MgRh2AgB (P4/mmm)

This crystal was built from MgRh2PtB (P4/mmm) by replacing Pt by Ag.

How was it computed?
We optimised the atoms and lattice with plane-wave r2SCAN in our DFT code, keeping the symmetry. For comparison we relaxed it with the hybrid HSE06 (our DFT code).

Computing times, on virtual CPUs of a shared AMD EPYC server
Method | k-points | One run
r2SCAN (our DFT code) | 9×9×9 | 29 s on 1 CPU
TM (VASP) | 9×9×9 | not given
SCAN (GPAW) | 9×9×9 | not given
HSE06 (our DFT code) | 7×7×7 | 38 s on 2 CPUs
PBEsol+DMFT (w2dynamics) | 14×14×12 | not given
One run is the wall time to compute the 5-atom cell from scratch, at fixed geometry with those k-points, plus any analysis of its bands, orbitals and charges, which differs between methods. DMFT's k-points and times are for primitive cells, which can have fewer atoms, and one run covers its bands and all the iterations of its loop.

The plasma energy is the unscreened one, from the bands' slopes on the Fermi surface, which was sampled on a fine grid of its own, and not on the k-mesh. It is not the plasmon's energy, which is shifted by transitions between bands. Among metals that have been measured, Drude fits to optical data mostly come within 10% of such values for simple and noble metals. They are up to about 40% lower for transition metals and their compounds, and lower still for strongly correlated ones. The mean over directions is a root mean square. The resistivity is only the part that phonons cause in a perfect, ordered crystal, by the Boltzmann equation with harmonic phonons and no thermal expansion. In tests, half of 74 compounds measured 1.1 to 2 times r2SCAN's value, or 1.2 to 2.1 times PBEsol's, in part from their defects. A quarter measured more, carbides often several times as much, and a few about a third less than was computed. The mean over directions is the inverse of the mean conductivity, and is near a polycrystal's value. HSE06 tends to make a metal's bands too wide and its moments too large, so a GGA is often nearer to measurement.

Where are the atoms?
The crystal is tetragonal (P4/mmm). Its primitive cell in JSON:
{"lattice_angstrom": [[4.1005, 0.0, 0.0], [0.0, 4.1005, 0.0], [0.0, 0.0, 4.2341]], "species": ["B", "Mg", "Rh", "Rh", "Ag"], "fractional": [[0.5, 0.5, 0.5], [0.0, 0.0, 0.0], [0.0, 0.5, 0.5], [0.5, 0.0, 0.5], [0.5, 0.5, 0.0]]}

What is known of its stability?
At 0 K, r2SCAN finds no imaginary vibration in a supercell of 135 atoms, though the machine-learned potential SevenNet-l3i5 finds it unstable, with imaginary vibration at the zone centre (down to 61i cm⁻¹).

What does the calculation predict?
Property | r2SCAN | HSE06
Formation energy (eV/atom) | −0.248 | −0.362
Volume per atom (Å³) | 14.24 | 14.14
Resistivity from phonons at 300 K (mean over directions), in μΩ cm | 46.0 | n/a
Drude plasma energy (mean over directions), in eV | 2.35 | n/a

It has no band gap in r2SCAN. It has none in HSE06 either. Dynamical mean-field theory (PBEsol+DMFT in w2dynamics; U = 4.5 eV and J = 0.67 eV on Rh d) describes the paramagnet at 600 K. Such results depend on U and J. The paramagnet is a Fermi liquid. It has a mass enhancement of 1.1 and no large unscreened d moment.